Trigonal Co3PdNi3 from first principles

The starting structure is that of Ni (Fm-3m), with 3/7 of the Ni replaced by Co and 1/7 of the Ni replaced by Pd in one ordered arrangement.

How was it computed?
Structure relaxed by PBEsol in the program VASP. Also run on that structure: LAK (VASP). Relaxed separately: the machine-learned potential PET-OMat-S.

Computing times, on virtual CPUs of a shared server
Method | k-points | One run
PBEsol (VASP) | 9×9×9 | 3 min on 8 CPUs
LAK (VASP) | 9×9×9 | 17 min on 16 CPUs
PET-OMat-S | n/a | under 1 s on 1 CPU
One run is the wall time to compute the 7-atom cell from scratch, at fixed geometry with those k-points, plus any analysis of its bands, orbitals and charges, which differs between methods.

The density of states is a broadened average over interpolated bands, and can be 20% or more from the value at the Fermi level itself. The spins were started parallel, and another order may lie lower.

Where are the atoms?
The crystal is trigonal, R3 (No. 146, hexagonal axes), with a = 6.609 Å, c = 6.132 Å. Its sites are Co 9b (0.1007, 0.6266, 0.326); Ni 9b (0.1390, 0.4301, 0.007); Pd 3a (0, 0, 0.000).

What does the calculation predict?
Property | Method and value
Formation energy (eV/atom) | PBEsol gives 0.035, PET-OMat-S gives 0.029
Spin moment per atom (μB) | PBEsol gives 1.04, LAK gives 1.17
Volume per atom (Å³) | PBEsol gives 11.05, PET-OMat-S gives 11.50
Bulk modulus (GPa) | PET-OMat-S gives 173
Density of states at E_F (states/eV per atom) | PBEsol gives 1.05, LAK gives 0.84

It has no band gap in PBEsol, and the states at the Fermi level are mainly Co d and Ni d.

What is known of its stability?
At 0 K, PET-OMat-S finds no imaginary vibration in a supercell of 56 atoms. In PBEsol it is unstable against its elements.